Relaxed structures: BiSbSeTe2

The amount of Br in a sheet of BiSbSeTe2 was varied, by putting it in place of one Te atom (next to 3 Bi) in cells of 35, 20 and 10 atoms. In each cell the atoms and the in-plane lattice relaxed.

A sheet of BiSbSeTe2, relaxed in r2SCAN+rVV10 (our DFT code):
5
Lattice="2.1177 -3.6679 0 2.1177 3.6679 0 0 0 20.2368" pbc="T T F"
Te 2.118 -1.223 6.542
Bi 0 0 8.328
Se 2.118 1.223 10.207
Sb 2.118 -1.223 11.985
Te 0 0 13.692

A sheet of BiSbSeTe2, relaxed in MS1 (VASP):
5
Lattice="2.1228 -3.6768 0 2.1228 3.6768 0 0 0 20.2368" pbc="T T F"
Te 2.123 -1.226 6.546
Bi 0 0 8.326
Se 2.123 1.226 10.21
Sb 2.123 -1.226 11.984
Te 0 0 13.689

Br substituting for Te (next to 3 Bi) in a sheet of BiSbSeTe2, 7.14% Br, spin-polarized, relaxed in r2SCAN (our DFT code):
35
Lattice="-2.1525 11.1846 0 -8.6099 -7.4564 0 0 0 20.2368" pbc="T T F"
Te -8.6 -4.983 6.581
Te -6.483 -1.255 6.581
Te -2.15 -1.214 6.581
Te -4.32 2.482 6.581
Te -6.434 6.198 6.581
Te -2.147 6.229 6.581
Br -8.61 2.485 6.71
Bi -6.443 -3.746 8.306
Bi -4.328 -0.003 8.306
Bi -2.152 3.728 8.294
Bi -4.296 7.477 8.306
Bi -8.612 -0.1 8.425
Bi -0.086 0.052 8.425
Bi -6.37 3.777 8.425
Se -8.605 -2.398 10.123
Se -2.079 1.195 10.123
Se -4.383 4.931 10.123
Se -4.305 -2.485 10.23
Se -6.465 1.24 10.218
Se -8.604 4.966 10.218
Se -2.151 8.707 10.218
Sb -8.61 2.485 11.937
Sb -8.585 -4.997 12.021
Sb -2.153 -1.269 11.959
Sb -6.434 -1.23 11.959
Sb -4.34 2.477 12.021
Sb -6.48 6.227 11.959
Sb -2.142 6.248 12.021
Te -8.607 -7.453 13.635
Te -6.469 -3.708 13.646
Te -8.614 0.001 13.635
Te -4.281 0 13.646
Te -6.456 3.725 13.635
Te -2.152 3.728 13.629
Te -4.317 7.436 13.646

Br substituting for Te (next to 3 Bi) in a sheet of BiSbSeTe2, 7.14% Br, spin-polarized, relaxed in PBEsol (our DFT code):
35
Lattice="-2.1231 11.032 0 -8.4924 -7.3547 0 0 0 20.2368" pbc="T T F"
Te -8.483 -4.916 6.595
Te -6.398 -1.242 6.594
Te -2.123 -1.193 6.594
Te -4.262 2.45 6.595
Te -6.342 6.112 6.594
Te -2.116 6.143 6.595
Br -8.492 2.452 6.742
Bi -6.351 -3.696 8.34
Bi -4.272 -0.007 8.34
Bi -2.123 3.677 8.327
Bi -4.239 7.38 8.34
Bi -8.495 -0.088 8.438
Bi -0.074 0.046 8.438
Bi -6.292 3.719 8.438
Se -4.246 -2.452 10.217
Se -8.49 -2.398 10.154
Se -6.368 1.226 10.214
Se -2.078 1.197 10.154
Se -8.493 4.904 10.214
Se -4.294 4.878 10.154
Se -2.123 8.579 10.214
Sb -6.349 -1.213 11.939
Sb -2.122 -1.25 11.939
Sb -8.492 2.452 11.924
Sb -6.39 6.14 11.939
Sb -8.475 -4.919 11.969
Sb -4.268 2.444 11.969
Sb -2.118 6.152 11.969
Te -6.38 -3.649 13.628
Te -8.491 0.002 13.615
Te -4.216 -0.005 13.628
Te -6.372 3.677 13.615
Te -2.123 3.677 13.608
Te -4.266 7.331 13.628
Te -2.122 11.03 13.615

Br substituting for Te (next to 3 Bi) in a sheet of BiSbSeTe2, 12.5% Br, spin-polarized, relaxed in r2SCAN (our DFT code):
20
Lattice="4.302 -7.4512 0 4.302 7.4512 0 0 0 20.2368" pbc="T T F"
Te 4.289 -4.975 6.587
Te 6.453 -1.227 6.587
Te 4.315 2.476 6.587
Br 2.151 -1.242 6.664
Bi 2.151 3.726 8.331
Bi 4.354 0.03 8.378
Bi 8.552 0.03 8.378
Bi 6.453 3.666 8.378
Se 6.453 1.242 10.011
Se 4.311 -2.489 10.206
Se 2.151 1.253 10.206
Se 4.293 4.962 10.206
Sb 2.151 -1.242 11.947
Sb 4.322 -4.956 11.999
Sb 6.453 -1.265 11.999
Sb 4.282 2.495 11.999
Te 2.151 -3.705 13.638
Te 0.018 -0.01 13.638
Te 4.284 -0.01 13.638
Te 2.151 3.726 13.639

Br substituting for Te (next to 3 Bi) in a sheet of BiSbSeTe2, 12.5% Br, spin-polarized, relaxed in PBEsol (our DFT code):
20
Lattice="4.2438 -7.3504 0 4.2438 7.3504 0 0 0 20.2368" pbc="T T F"
Te 4.223 -4.913 6.601
Te 6.366 -1.201 6.601
Te 4.265 2.438 6.601
Br 2.122 -1.225 6.691
Bi 2.122 3.675 8.343
Bi 4.286 0.024 8.407
Bi 8.446 0.024 8.407
Bi 6.366 3.627 8.407
Se 6.366 1.225 10.07
Se 4.257 -2.458 10.204
Se 2.122 1.241 10.204
Se 4.23 4.893 10.204
Sb 2.122 -1.225 11.906
Sb 4.258 -4.892 11.965
Sb 6.366 -1.242 11.965
Sb 4.229 2.459 11.965
Te 2.122 -3.645 13.616
Te 0.026 -0.015 13.616
Te 4.218 -0.015 13.616
Te 2.122 3.675 13.627

Br substituting for Te (next to 3 Bi) in a sheet of BiSbSeTe2, 25% Br, relaxed in r2SCAN (our DFT code):
10
Lattice="6.5963 3.8084 0 -2.1592 3.7398 0 0 0 20.2368" pbc="T T F"
Te 4.439 2.563 6.638
Br -0.009 2.488 6.776
Bi 2.308 3.826 8.378
Bi 6.554 3.784 8.487
Se 4.431 5.052 10.02
Se 2.198 1.269 10.183
Sb 0.006 2.497 11.928
Sb 4.328 2.499 11.99
Te 6.585 3.802 13.542
Te 2.238 3.786 13.566

Br substituting for Te (next to 3 Bi) in a sheet of BiSbSeTe2, 25% Br, relaxed in PBEsol (our DFT code):
10
Lattice="6.5041 3.7552 0 -2.1406 3.7076 0 0 0 20.2368" pbc="T T F"
Te 4.378 2.528 6.669
Br -0.021 2.46 6.828
Bi 2.248 3.769 8.405
Bi 6.456 3.727 8.524
Se 4.351 4.984 10.074
Se 2.173 1.255 10.177
Sb 0.018 2.482 11.887
Sb 4.293 2.479 11.92
Te 2.201 3.742 13.526
Te 6.492 3.748 13.5

Br substituting for Te (next to 3 Bi) in a sheet of BiSbSeTe2, 25% Br, relaxed in r2SCAN+rVV10 (our DFT code):
10
Lattice="6.5444 3.7784 0 -2.1388 3.7045 0 0 0 20.2368" pbc="T T F"
Te 4.406 2.544 6.63
Br -0.016 2.46 6.758
Bi 2.285 3.789 8.377
Bi 6.507 3.757 8.487
Se 4.396 5.008 10.033
Se 2.187 1.262 10.185
Sb 0.003 2.471 11.923
Sb 4.295 2.48 11.982
Te 2.227 3.755 13.579
Te 6.54 3.776 13.555

Br substituting for Te (next to 3 Bi) in a sheet of BiSbSeTe2, 25% Br, relaxed in MS1 (VASP):
10
Lattice="6.5697 3.793 0 -2.156 3.7342 0 0 0 20.2368" pbc="T T F"
Te 4.423 2.554 6.658
Br -0.016 2.48 6.777
Bi 2.293 3.813 8.39
Bi 6.523 3.766 8.505
Se 4.407 5.034 10.054
Se 2.188 1.263 10.183
Sb 0.014 2.498 11.914
Sb 4.326 2.498 11.961
Te 2.222 3.772 13.546
Te 6.551 3.782 13.521
